Relaxed structures from a DFT study of As on O's site in WO3 (P21/c)

They can include metastable forms and reference structures, such as a clean host or a free molecule. Learned potentials proposed many of the starting structures, and made any amorphous part.

A periodic cell (AsO47W16, charge +2, net moment 1 μB), relaxed in HSE06:
64
Lattice="0 -10.3897 0 10.5708 0 0.0118 5.0934 -5.1948 7.7434" pbc="T T T"
O 9.254 -1.554 0.043
O 4.003 -1.522 0.04
O 3.919 -6.785 0.078
O 9.374 -6.768 0.094
W 1.25 -9.192 1.609
O 2.423 -10.553 1.692
O 7.698 -10.616 1.73
O 10.285 -10.117 1.697
W 6.565 -9.198 1.658
O 7.601 -5.381 1.737
O 4.974 -4.931 1.695
W 1.235 -3.855 1.665
W 6.537 -3.743 1.692
O 5.034 -10.206 1.794
O 10.327 -5.068 1.819
O 2.229 -5.595 1.857
O 8.11 -8.019 2.031
O 2.762 -2.815 2.048
O 10.707 -2.41 2.047
O 5.48 -7.595 2.099
W 8.983 -6.416 2.101
W 3.887 -11.697 2.198
W 9.201 -11.696 2.192
W 4.121 -6.444 2.15
O 8.057 -2.784 2.151
O 5.415 -2.364 2.152
O 2.709 -7.953 2.345
As 11.897 -6.844 2.964
O 6.54 -9.338 3.795
O 11.698 -9.325 3.809
O 9.129 -6.326 3.838
O 6.46 -4.186 3.791
O 11.784 -4.08 3.816
O 3.788 -11.46 3.907
O 9.215 -11.428 3.897
O 3.99 -6.205 3.874
O 7.639 -12.858 5.545
W 6.47 -9.014 5.505
W 11.732 -9.032 5.549
W 6.453 -3.812 5.497
W 11.737 -3.812 5.541
O 4.942 -13.18 5.574
O 10.225 -13.184 5.636
O 4.975 -7.983 5.595
O 10.247 -7.995 5.637
O 7.649 -7.671 5.62
O 12.957 -7.723 5.603
O 12.929 -12.873 5.683
O 5.305 -10.578 5.946
O 10.593 -5.387 5.935
O 13.186 -5.119 5.945
O 7.912 -10.297 5.981
O 13.181 -10.315 6.039
O 5.322 -5.353 6.049
O 7.904 -5.074 5.974
W 9.123 -11.63 6.102
W 14.431 -11.626 6.1
O 10.591 -10.583 6.065
W 9.123 -6.416 6.071
W 14.437 -6.417 6.08
O 11.661 -14.114 7.691
O 6.404 -13.917 7.692
O 6.406 -8.927 7.688
O 11.689 -8.778 7.718

A periodic cell (AsO47W16, charge +3), relaxed in HSE06:
64
Lattice="0 -10.3897 0 10.5708 0 0.0118 5.0934 -5.1948 7.7434" pbc="T T T"
O 1.325 -3.694 0.011
O 3.99 -6.694 0.096
O 4.039 -1.593 0.103
O 9.275 -1.494 0.111
O 1.018 -8.69 0.157
As 0.637 -6.889 0.557
O 2.377 -10.704 1.616
O 7.728 -5.432 1.627
O 4.999 -10.209 1.748
W 6.414 -9.084 1.72
W 6.541 -4.014 1.684
W 1.145 -3.808 1.737
O 5.082 -5.024 1.833
O 10.328 -4.993 1.805
O 7.662 -10.59 1.859
O 10.289 -10.176 1.941
W 1.307 -9.384 1.893
O 2.462 -5.328 1.897
O 2.678 -7.988 2.108
O 8.16 -8.041 2.123
O 5.442 -7.587 2.1
O 8.087 -2.875 2.106
O 2.84 -2.813 2.144
O 10.743 -2.336 2.116
W 4.022 -1.48 2.143
W 9.024 -11.725 2.236
W 3.789 -6.511 2.232
W 9.079 -6.536 2.22
O 5.528 -2.419 2.242
O 11.775 -9.232 3.824
O 6.612 -4.204 3.836
O 3.799 -11.386 3.863
O 6.512 -9.289 3.85
O 9.211 -6.3 3.931
O 11.783 -4.097 3.873
O 9.096 -11.551 3.96
O 3.881 -6.354 3.955
O 4.932 -13.185 5.487
W 6.409 -3.8 5.513
W 6.622 -9.083 5.576
W 11.65 -8.929 5.625
O 10.167 -7.978 5.635
O 7.611 -7.578 5.647
W 11.881 -3.93 5.602
O 10.235 -13.22 5.744
O 7.586 -12.845 5.741
O 12.896 -12.801 5.671
O 12.858 -7.625 5.715
W 14.343 -11.526 5.838
O 4.948 -8.024 5.751
O 5.29 -10.581 5.895
O 10.603 -10.567 5.973
O 7.932 -10.256 5.971
O 5.335 -5.365 6.034
O 10.581 -5.382 6.015
O 13.226 -5.077 5.962
W 9.236 -11.758 6.105
O 13.191 -10.212 6.054
W 14.543 -6.546 6.129
W 9.073 -6.345 6.136
O 7.898 -5.012 6.169
O 11.708 -14.087 7.749
O 14.568 -11.995 7.712
O 11.599 -8.853 7.717

A periodic cell (AsO47W16, charge +5), relaxed in DD-RSH-CAM:
64
Lattice="0 -10.3897 0 10.5708 0 0.0118 5.0934 -5.1948 7.7434" pbc="T T T"
O 1.371 -3.66 0.017
O 3.754 -6.643 0.109
O 6.665 -3.617 0.065
O 9.175 -1.343 0.105
O 4.001 -1.55 0.164
W 1.422 -9.08 1.617
W 9.233 -6.631 1.57
O 2.455 -10.47 1.729
O 5.094 -10.252 1.746
W 6.384 -9.025 1.68
O 5.112 -5.067 1.74
O 10.338 -5.027 1.712
W 1.119 -3.842 1.702
W 6.548 -4.053 1.778
O 7.771 -10.413 1.924
O 10.318 -9.96 1.945
O 7.839 -5.282 1.856
O 5.303 -7.591 2.013
O 2.477 -5.213 1.961
O 10.636 -2.342 2.003
W 9.031 -1.348 1.999
O 8 -7.811 2.068
W 3.961 -1.437 2.138
O 10.642 -7.528 2.192
O 2.7 -2.653 2.167
O 7.971 -2.688 2.242
O 5.378 -2.48 2.22
O 2.651 -7.879 2.262
W 3.787 -6.423 2.254
As 9.743 -9.441 3.614
O 9.4 -11.194 3.829
O 6.509 -4.179 3.819
O 11.615 -3.986 3.843
O 3.847 -11.31 3.883
O 6.396 -9.14 3.855
O 11.502 -9.382 4.031
O 3.942 -6.248 3.964
W 11.689 -14.077 5.541
O 5.076 -13.082 5.53
O 7.719 -12.858 5.524
W 6.471 -8.867 5.549
W 6.687 -3.893 5.517
O 12.965 -12.848 5.564
O 7.745 -7.591 5.565
O 10.254 -13.01 5.742
W 4.033 -11.684 5.676
O 10.294 -7.881 5.729
O 13.002 -7.69 5.678
W 11.939 -9.062 5.847
O 5.027 -7.811 5.792
O 7.812 -10.25 5.896
O 7.921 -5.135 5.879
O 13.11 -5.076 5.909
O 5.233 -10.449 5.962
O 13.145 -10.316 6.021
O 10.475 -5.281 5.96
O 5.242 -5.185 6.047
W 14.421 -6.253 6.061
W 9.074 -11.523 6.182
O 10.459 -10.412 6.208
W 9.248 -6.519 6.209
O 14.357 -12.072 7.61
O 11.689 -14.071 7.723
O 6.483 -13.985 7.677

A periodic cell (AsO47W16, charge +3), relaxed in DD-RSH-CAM:
64
Lattice="0 -10.3897 0 10.5708 0 0.0118 5.0934 -5.1948 7.7434" pbc="T T T"
O 6.617 -8.975 0.015
O 1.321 -3.767 0.021
O 3.992 -6.617 0.08
O 4.047 -1.521 0.1
O 9.278 -1.409 0.099
O 0.974 -8.699 0.201
As 0.61 -6.917 0.56
O 2.425 -10.651 1.661
W 6.417 -9.085 1.721
O 7.773 -5.385 1.662
W 6.542 -4.024 1.674
W 1.144 -3.821 1.736
O 5.047 -10.248 1.813
O 10.364 -5.024 1.85
O 7.707 -10.548 1.921
W 1.317 -9.378 1.919
O 2.5 -5.298 1.944
O 5.127 -5.066 1.875
O 10.343 -10.222 1.992
O 5.414 -7.62 2.039
O 8.043 -2.827 2.036
O 2.662 -7.952 2.055
O 8.13 -8.004 2.078
O 2.803 -2.77 2.081
O 10.708 -2.374 2.051
W 4.02 -1.484 2.137
W 9.023 -11.728 2.233
W 3.786 -6.508 2.227
W 9.08 -6.537 2.228
O 5.483 -2.463 2.191
O 11.778 -9.149 3.827
O 6.624 -4.142 3.831
O 9.103 -11.639 3.948
O 3.799 -11.471 3.865
O 6.501 -9.214 3.863
O 3.892 -6.422 3.942
O 9.188 -6.351 3.933
O 11.77 -4.025 3.88
O 4.987 -13.139 5.515
W 6.421 -3.796 5.501
W 6.618 -9.088 5.581
W 11.654 -8.925 5.627
W 11.88 -3.932 5.598
O 12.945 -12.866 5.724
O 10.225 -7.923 5.681
O 7.657 -7.636 5.709
O 10.282 -13.172 5.802
O 7.628 -12.896 5.789
W 14.343 -11.531 5.835
O 4.992 -7.975 5.808
O 12.907 -7.686 5.774
O 5.235 -10.529 5.864
O 10.547 -10.52 5.908
O 7.877 -10.31 5.912
O 13.169 -5.138 5.9
O 13.137 -10.276 5.998
O 5.284 -5.315 5.984
O 10.519 -5.329 5.97
W 9.234 -11.752 6.102
W 14.543 -6.534 6.128
W 9.066 -6.339 6.133
O 7.84 -5.064 6.135
O 14.577 -11.955 7.703
O 11.586 -8.929 7.713

A periodic cell (AsO47W16, charge +2, net moment 1 μB), relaxed in DD-RSH-CAM:
64
Lattice="0 -10.3897 0 10.5708 0 0.0118 5.0934 -5.1948 7.7434" pbc="T T T"
O 9.238 -1.475 0.033
O 4.008 -1.443 0.027
O 3.908 -6.711 0.072
O 9.376 -6.682 0.086
W 1.261 -9.197 1.619
O 2.467 -10.518 1.745
O 10.327 -10.149 1.746
W 6.568 -9.204 1.661
O 5.011 -4.96 1.736
W 1.23 -3.857 1.668
W 6.536 -3.732 1.685
O 7.74 -10.57 1.811
O 7.623 -5.337 1.801
O 5.078 -10.242 1.857
O 2.243 -5.591 1.91
O 10.355 -5.102 1.874
O 8.085 -7.979 1.958
O 5.461 -7.623 2.03
O 2.731 -2.792 1.992
O 10.672 -2.448 1.98
W 4.134 -6.454 2.144
W 8.972 -6.408 2.107
O 8.022 -2.741 2.099
O 5.375 -2.396 2.081
W 3.881 -11.697 2.192
W 9.204 -11.691 2.191
O 2.705 -7.936 2.321
As 11.909 -6.845 2.942
O 11.694 -9.279 3.817
O 6.532 -9.244 3.804
O 9.112 -6.396 3.831
O 6.449 -4.103 3.796
O 11.78 -4.007 3.823
O 3.787 -11.545 3.893
O 9.239 -11.506 3.89
O 4.012 -6.267 3.858
W 6.472 -9.014 5.513
W 11.737 -9.023 5.548
W 6.456 -3.807 5.5
W 11.743 -3.815 5.543
O 4.995 -13.127 5.622
O 7.692 -12.917 5.597
O 13.005 -7.775 5.635
O 10.284 -13.133 5.695
O 12.978 -12.938 5.75
O 5.028 -7.934 5.657
O 10.299 -7.945 5.676
O 7.697 -7.734 5.69
O 5.24 -10.526 5.892
O 7.854 -10.359 5.916
O 10.529 -5.337 5.876
O 13.133 -5.179 5.876
O 7.843 -5.135 5.92
O 10.529 -10.528 6.03
O 13.124 -10.372 5.983
O 5.261 -5.302 6.007
W 9.119 -11.624 6.098
W 14.421 -11.62 6.097
W 9.114 -6.413 6.063
W 14.429 -6.413 6.073
O 11.658 -14.219 7.698
O 6.405 -13.967 7.707
O 6.401 -9.012 7.702
O 11.696 -8.839 7.721
